Computed properties of HfZrMo2Si2 (Pmc21)

The starting structure is that of HfPtSi (Pnma), with half of the Hf replaced by Zr and Pt replaced by Mo in one ordered arrangement.

How was it computed?
The geometry is from r2SCAN (VASP, 450 eV cutoff) under symmetry constraints. Single-point runs followed with LDA (GPAW). Values from PBEsol (VASP) and the machine-learned potential PET-OMat-S follow a separate relaxation.

Computing times, on virtual CPUs of a shared Intel Xeon server
Method | k-points | One run
r2SCAN (VASP) | 10×4×5 | not given
r2SCAN (GPAW) | 10×4×5 | 7.8 min on 8 CPUs
PBEsol (VASP) | 10×4×5 | not given
LDA (GPAW) | 10×4×5 | 4.4 min on 6 CPUs
MS2 (VASP) | 10×4×5 | not given
PET-OMat-S | n/a | under 1 s on 1 CPU
One run is the wall time to compute the 12-atom cell from scratch, at fixed geometry with those k-points, plus any analysis of its bands, orbitals and charges, which differs between methods.

The density of states is a broadened average over interpolated bands, and can be 20% or more from the value at the Fermi level itself.

What does the calculation predict?
Property | r2SCAN | PBEsol | PET-OMat-S | LDA
Formation energy (eV/atom) | −0.753 | −0.764 | −0.709 | n/a
Volume per atom (Å³) | 16.65 | 16.34 | 16.79 | n/a
Bulk modulus (GPa) | n/a | n/a | 177 | n/a
Density of states within 0.4 eV of E_F (states/eV per atom) | 0.42 | 0.46 | n/a | 0.48

It has no band gap in r2SCAN.

What is known of its stability?
At 0 K, PET-OMat-S finds no imaginary vibration in a supercell of 48 atoms.

Where are the atoms?
The crystal is orthorhombic (Pmc21). Its primitive cell in fractional coordinates:
a, b, c = 3.505, 8.196, 6.954 Å; α, β, γ = 90°, 90°, 90°
Si 0.5 0.8861 0.7434
Si 0.5 0.1139 0.2434
Si 0 0.6121 0.2561
Si 0 0.3879 0.7561
Zr 0 0.083 0.5439
Zr 0 0.917 0.0439
Mo 0.5 0.8102 0.3676
Mo 0.5 0.1898 0.8676
Mo 0 0.3131 0.133
Mo 0 0.6869 0.633
Hf 0.5 0.5815 0.956
Hf 0.5 0.4185 0.456